Relaxed structures: Mg3LaY2Ir3

Films of Mg3LaY2Ir3 with (010) faces were cut to different thicknesses. Each has the bulk's composition, and bare surfaces. Indices refer to the conventional cell of the ordered crystal (Amm2). On the hexagonal axes of the simpler crystal in which Y and La aren't told apart, (010) is of the type {10-10}. The in-plane lattice was held at the bulk's, and all atoms relaxed.

Mg3LaY2Ir3 (Amm2), relaxed in PBEsol:
{"group": "Amm2", "cell": {"a": 4.072, "b": 12.511, "c": 7.272}, "sites": [["Ir", "2a", 0, 0, 0.5794], ["Ir", "4e", 0.5, 0.1691, 0.0832], ["La", "2a", 0, 0, 0.0011], ["Mg", "2b", 0.5, 0, 0.3452], ["Mg", "4e", 0.5, 0.1234, 0.7037], ["Y", "4d", 0, 0.205, 0.3811]]}

The (010) surface of Mg3LaY2Ir3 (Amm2), 6.3 Å film, relaxed in r2SCAN:
9
Lattice="7.3336 0 0 0 4.11 0 0 0 18.1296" pbc="T T F"
Y 1.139 0 6.61
Ir 2.886 2.055 7.083
Mg 5.787 2.055 7.458
La 3.626 0 9.065
Ir 6.749 0 9.065
Mg 1.084 2.055 9.065
Mg 5.787 2.055 10.672
Ir 2.886 2.055 11.047
Y 1.139 0 11.52

The (010) surface of Mg3LaY2Ir3 (Amm2), 6.3 Å film, relaxed in PBEsol:
9
Lattice="7.272 0 0 0 4.0718 0 0 0 18.1296" pbc="T T F"
Y 1.133 0 6.632
Ir 2.868 2.036 7.099
Mg 5.724 2.036 7.442
La 3.611 0 9.065
Ir 6.683 0 9.065
Mg 1.078 2.036 9.065
Mg 5.724 2.036 10.687
Ir 2.868 2.036 11.031
Y 1.133 0 11.498

The (010) surface of Mg3LaY2Ir3 (Amm2), 12.5 Å film, relaxed in r2SCAN:
18
Lattice="7.3336 0 0 0 4.11 0 0 0 24.3859" pbc="T T F"
Y 1.178 0 6.592
Ir 2.924 2.055 7.128
Mg 5.765 2.055 7.386
Ir 6.749 0 8.903
La 3.645 0 9.077
Mg 1.095 2.055 9.066
Mg 5.84 2.055 10.534
Ir 3.047 2.055 11.256
Y 0.838 0 11.616
Y 4.505 0 12.77
Ir 6.714 2.055 13.13
Mg 2.173 2.055 13.852
La 7.312 0 15.309
Mg 4.761 2.055 15.32
Ir 3.082 0 15.483
Mg 2.098 2.055 16.999
Ir 6.591 2.055 17.258
Y 4.845 0 17.794

The (010) surface of Mg3LaY2Ir3 (Amm2), 12.5 Å film, relaxed in PBEsol:
18
Lattice="7.272 0 0 0 4.0718 0 0 0 24.3859" pbc="T T F"
Y 1.167 0 6.638
Ir 2.903 2.036 7.169
Mg 5.705 2.036 7.388
Ir 6.686 0 8.925
La 3.626 0 9.099
Mg 1.098 2.036 9.107
Mg 5.782 2.036 10.549
Ir 3.019 2.036 11.254
Y 0.834 0 11.621
Y 4.47 0 12.765
Ir 6.655 2.036 13.132
Mg 2.146 2.036 13.837
La 7.262 0 15.287
Mg 4.734 2.036 15.279
Ir 3.05 0 15.46
Mg 2.069 2.036 16.997
Ir 6.539 2.036 17.217
Y 4.803 0 17.748

The (010) surface of Mg3LaY2Ir3 (Amm2), 18.8 Å film, relaxed in r2SCAN:
27
Lattice="7.3336 0 0 0 4.11 0 0 0 30.6422" pbc="T T F"
Y 1.189 0 6.565
Ir 2.93 2.055 7.099
Mg 5.773 2.055 7.368
Ir 6.753 0 8.886
Mg 1.097 2.055 9.035
La 3.646 0 9.058
Mg 5.852 2.055 10.517
Ir 3.048 2.055 11.206
Y 0.84 0 11.587
Y 4.531 0 12.737
Ir 6.724 2.055 13.162
Mg 2.162 2.055 13.776
Ir 3.078 0 15.321
La 7.308 0 15.321
Mg 4.773 2.055 15.321
Mg 2.162 2.055 16.866
Ir 6.724 2.055 17.48
Y 4.531 0 17.905
Y 0.84 0 19.055
Ir 3.048 2.055 19.436
Mg 5.852 2.055 20.125
La 3.646 0 21.584
Mg 1.097 2.055 21.608
Ir 6.753 0 21.756
Mg 5.773 2.055 23.274
Ir 2.93 2.055 23.543
Y 1.189 0 24.078

The (010) surface of Mg3LaY2Ir3 (Amm2), 18.8 Å film, relaxed in PBEsol:
27
Lattice="7.272 0 0 0 4.0718 0 0 0 30.6422" pbc="T T F"
Y 1.176 0 6.635
Ir 2.908 2.036 7.164
Mg 5.713 2.036 7.394
Ir 6.689 0 8.932
La 3.628 0 9.103
Mg 1.099 2.036 9.098
Mg 5.794 2.036 10.558
Ir 3.021 2.036 11.225
Y 0.837 0 11.615
Y 4.493 0 12.76
Ir 6.663 2.036 13.184
Mg 2.136 2.036 13.782
Ir 3.047 0 15.321
La 7.255 0 15.321
Mg 4.754 2.036 15.321
Mg 2.136 2.036 16.86
Ir 6.663 2.036 17.458
Y 4.493 0 17.882
Y 0.837 0 19.028
Ir 3.021 2.036 19.417
Mg 5.794 2.036 20.084
La 3.628 0 21.539
Mg 1.099 2.036 21.544
Ir 6.689 0 21.711
Mg 5.713 2.036 23.249
Ir 2.908 2.036 23.478
Y 1.176 0 24.008
